Relaxed structures: AuFeSe2

In AuFeSe2, every Fe atom was replaced by Co or Ni. Each began in the structure of AuFeSe2, and the atoms and the lattice relaxed within its symmetry.

AuFeSe2 (Amm2), spin-polarized, unstable to distortion according to a learned potential, relaxed in PBE (SIESTA):
{"group": "Amm2", "cell": {"a": 17.707, "b": 4.188, "c": 7.712}, "sites": [["Au", "2a", 0, 0, 0.4585], ["Au", "4c", 0.1461, 0, 0.6506], ["Fe", "2b", 0.5, 0, 0.5268], ["Fe", "4c", 0.377, 0, 0.3655], ["Se", "2a", 0, 0, 0.7812], ["Se", "2b", 0.5, 0, 0.2058], ["Se", "4c", 0.194, 0, 0.9762], ["Se", "4c", 0.3376, 0, 0.0215]]}

AuCoSe2 (Amm2), spin-polarized, unstable to distortion according to a learned potential, relaxed in PBE (SIESTA) (doubtful):
{"group": "Amm2", "cell": {"a": 17.486, "b": 3.879, "c": 8.201}, "sites": [["Au", "2a", 0, 0, 0.471], ["Au", "4c", 0.1467, 0, 0.6477], ["Co", "2b", 0.5, 0, 0.5344], ["Co", "4c", 0.3899, 0, 0.3829], ["Se", "2a", 0, 0, 0.7731], ["Se", "2b", 0.5, 0, 0.212], ["Se", "4c", 0.1977, 0, 0.9553], ["Se", "4c", 0.3391, 0, 0.0189]]}

AuNiSe2 (Amm2), unstable to distortion according to a learned potential, relaxed in PBE (SIESTA):
{"group": "Amm2", "cell": {"a": 17.703, "b": 3.96, "c": 7.75}, "sites": [["Au", "2a", 0, 0, 0.4747], ["Au", "4c", 0.146, 0, 0.6622], ["Ni", "2b", 0.5, 0, 0.5417], ["Ni", "4c", 0.3795, 0, 0.3467], ["Se", "2a", 0, 0, 0.7864], ["Se", "2b", 0.5, 0, 0.2183], ["Se", "4c", 0.2016, 0, 0.9785], ["Se", "4c", 0.3438, 0, 0.0021]]}
